Computed properties of MnFe6Co (P4/mmm)

The starting structure is that of Fe3Co (P4/mmm), with 1/2 of the Co replaced by Mn in one ordered arrangement.

Method
The geometry is from PBE (our DFT code, 420 eV cutoff) under symmetry constraints. Single-point runs followed with TPSS (VASP) and PBEsol (VASP). Values from the machine-learned potential PET-OMat-S follow a separate relaxation.

Computing times, on virtual CPUs of a shared Intel Xeon (Granite Rapids) server
Method | k-points | One run
PBE (our DFT code) | 6×6×12 | 2.8 min on 2 CPUs
PBEsol (VASP) | 6×6×12 | not given
TPSS (VASP) | 6×6×12 | not given
PET-OMat-S | n/a | under 1 s on 1 CPU
One run is the wall time to compute the 8-atom cell from scratch, at fixed geometry with those k-points, plus any analysis of its bands, orbitals and charges, which differs between methods.

The density of states is a broadened average over interpolated bands, and can be 20% or more from the value at the Fermi level itself. The formation energy's elemental references include antiferromagnetic fcc Mn. Bulk MnFe6Co was computed with parallel spins. At its relaxed geometry under PBE, one antiparallel start ends about 230 meV per magnetic atom higher, and no other order was tried. The k-mesh alone can make changes of about 3% in the density of states, so its trend here is hardly resolved.

Properties
Property | Method and value
Formation energy (eV/atom) | PBE gives 0.015, PET-OMat-S gives 0.016
Spin moment per atom (μB) | PBE gives 2.04, TPSS gives 2.04, PBEsol gives 2.06
Volume per atom (Å³) | PBE gives 11.37, PET-OMat-S gives 11.32
Bulk modulus (GPa) | PBE gives 194, PET-OMat-S gives 164
Density of states at E_F (states/eV per atom) | PBE gives 0.85, TPSS gives 0.67, PBEsol gives 0.92
Shear modulus (GPa) | PBE gives 95, PET-OMat-S gives 85
Debye temperature from elasticity (K) | PBE gives 503, PET-OMat-S gives 474

It has no band gap in PBE, and the states at the Fermi level are mainly Fe d and Mn d.

Stability
At 0 K, PBE finds no imaginary vibration at the zone centre.

Structure
Tetragonal, P4/mmm (No. 123), with a = 5.673 Å, c = 2.827 Å
Mn 1c (1/2, 1/2, 0)
Fe 2f (0, 1/2, 0), 4k (0.251, 0.251, 1/2)
Co 1a (0, 0, 0)